Computed properties of V2NbMoSi4 (Pmm2)

V2NbMoSi4 was modelled from V2TiMoSi4 (Pmm2; itself made from TiSi by substitution) by replacing Ti by Nb.

Method
Structure relaxed by PBEsol in our DFT code. Relaxed separately: the hybrid HSE06 (our DFT code) and the hybrid HISS (our DFT code).

Computing times, on virtual CPUs of a shared AMD EPYC server
Method | k-points | One run
PBEsol (our DFT code) | 12×5×8 | 46 s on 1 CPU
TPSS (VASP) | 12×5×8 | not given
HISS (our DFT code) | 10×4×7 | 79 s on 4 CPUs
HSE06 (our DFT code) | 10×4×7 | 80 s on 4 CPUs
One run is the wall time to compute the 8-atom cell from scratch, at fixed geometry with those k-points, plus any analysis of its bands, orbitals and charges, which differs between methods.

HSE06 tends to make a metal's bands too wide and its moments too large, so a GGA is often nearer to measurement. HISS tends to make a metal's bands too wide and its moments too large, so a GGA is often nearer to measurement. HISS is a doubly range-separated hybrid on PBE, with exact exchange only at middle range. The density of states is a broadened average over interpolated bands, and can be 20% or more from the value at the Fermi level itself.

Structure
The crystal is orthorhombic (Pmm2). Its primitive cell in POSCAR format:
V2NbMoSi4
1.0
3.0524 0 0
0 7.7812 0
0 0 4.7048
Si Nb V Mo
4 1 2 1
Direct
0 0.7585 0.6266
0 0.2415 0.6266
0.5 0.2501 0.1149
0.5 0.7499 0.1149
0.5 0.5 0.4836
0 0.5 0.9803
0.5 0 0.4762
0 0 0.9829

Properties
Property | Method and value
Formation energy (eV/atom) | PBEsol gives −0.364, HSE06 gives −0.332
Volume per atom (Å³) | PBEsol gives 13.97, HSE06 gives 13.99, HISS gives 13.82
Bulk modulus (GPa) | PBEsol gives 183
Density of states at E_F (states/eV per atom) | PBEsol gives 0.61, HSE06 gives 0.40, HISS gives 0.33
Shear modulus (GPa) | PBEsol gives 56
Debye temperature from elasticity (K) | PBEsol gives 426
Highest phonon at Γ (cm⁻¹) | PBEsol gives 436

It has no band gap in PBEsol, and the states at the Fermi level are mainly V d and Mo d. It has none in HISS or HSE06 either. The machine-learned potential MACE-MPA-0 has no result, as it relaxes the crystal to another structure.

Stability
At 0 K, PBEsol in the program VASP finds no imaginary vibration at the zone centre.